Relaxed structures: InGaAsSb

Films of InGaAsSb with (010) faces were cut to different thicknesses. Each has the bulk's composition, and bare surfaces. Indices refer to the conventional cell of the ordered crystal (Pmm2). On the tetragonal axes of the simpler crystal in which Ga and In aren't told apart, (010) is of the type {100}. The in-plane lattice was held at the bulk's, and all atoms relaxed.

The (010) surface of InGaAsSb (Pmm2), 6.6 Å film, relaxed in PBE (VASP):
12
Lattice="12.392 0 0 0 4.3773 0 0 0 17.392" pbc="T T F"
Sb 10.433 2.189 6.185
As 4.962 2.189 6.306
In 12.042 0 6.858
Ga 6.095 0 6.982
Sb 1.842 0 8.696
As 7.913 0 8.696
In 3.68 2.189 8.696
Ga 9.341 2.189 8.696
Ga 6.095 0 10.41
In 12.042 0 10.534
As 4.962 2.189 11.086
Sb 10.433 2.189 11.207

The (010) surface of InGaAsSb (Pmm2), 11.0 Å film, relaxed in PBE (VASP):
20
Lattice="12.392 0 0 0 4.3773 0 0 0 21.784" pbc="T T F"
Sb 10.293 2.189 6.192
As 4.997 2.189 6.323
In 11.869 0 6.928
Ga 6.053 0 7.1
Sb 1.766 0 8.578
In 3.557 2.189 8.596
Ga 9.175 2.189 8.661
As 7.815 0 8.832
In 0.095 0 10.892
Ga 6.372 0 10.892
As 4.998 2.189 10.892
Sb 10.699 2.189 10.892
As 7.815 0 12.952
Ga 9.175 2.189 13.123
Sb 1.766 0 13.206
In 3.557 2.189 13.188
Ga 6.053 0 14.684
In 11.869 0 14.856
As 4.997 2.189 15.461
Sb 10.293 2.189 15.592

The (010) surface of InGaAsSb (Pmm2), 15.4 Å film, relaxed in PBE (VASP):
28
Lattice="12.392 0 0 0 4.3773 0 0 0 26.1759" pbc="T T F"
Sb 10.245 2.189 6.191
As 4.989 2.189 6.335
In 11.833 0 6.905
Ga 6.026 0 7.143
Sb 1.732 0 8.553
In 3.53 2.189 8.597
Ga 9.118 2.189 8.655
As 7.776 0 8.892
In 0.021 0 10.844
As 5.002 2.189 10.887
Sb 10.639 2.189 10.87
Ga 6.355 0 10.974
Sb 1.726 0 13.088
As 7.737 0 13.088
In 3.481 2.189 13.088
Ga 9.107 2.189 13.088
Ga 6.355 0 15.202
In 0.021 0 15.332
As 5.002 2.189 15.289
Sb 10.639 2.189 15.305
As 7.776 0 17.284
Ga 9.118 2.189 17.521
Sb 1.732 0 17.622
In 3.53 2.189 17.578
Ga 6.026 0 19.033
In 11.833 0 19.271
As 4.989 2.189 19.841
Sb 10.245 2.189 19.985

The (010) surface of InGaAsSb (Pmm2), 19.8 Å film, relaxed in PBE (VASP):
36
Lattice="12.392 0 0 0 4.3773 0 0 0 30.5679" pbc="T T F"
Sb 10.206 2.189 6.187
As 4.991 2.189 6.341
In 11.806 0 6.876
Ga 6.019 0 7.163
Sb 1.713 0 8.514
In 3.519 2.189 8.593
Ga 9.095 2.189 8.659
As 7.76 0 8.925
In 0.02 0 10.813
As 4.98 2.189 10.89
Sb 10.627 2.189 10.865
Ga 6.329 0 11.005
Sb 1.702 0 13.074
As 7.71 0 13.125
In 3.472 2.189 13.093
Ga 9.069 2.189 13.066
Ga 6.365 0 15.284
In 12.346 0 15.284
As 5.026 2.189 15.284
Sb 10.577 2.189 15.284
As 7.71 0 17.443
Sb 1.702 0 17.494
In 3.472 2.189 17.475
Ga 9.069 2.189 17.502
Ga 6.329 0 19.563
As 4.98 2.189 19.678
Sb 10.627 2.189 19.702
In 0.02 0 19.755
As 7.76 0 21.643
Ga 9.095 2.189 21.909
In 3.519 2.189 21.975
Sb 1.713 0 22.054
Ga 6.019 0 23.405
In 11.806 0 23.692
As 4.991 2.189 24.227
Sb 10.206 2.189 24.38
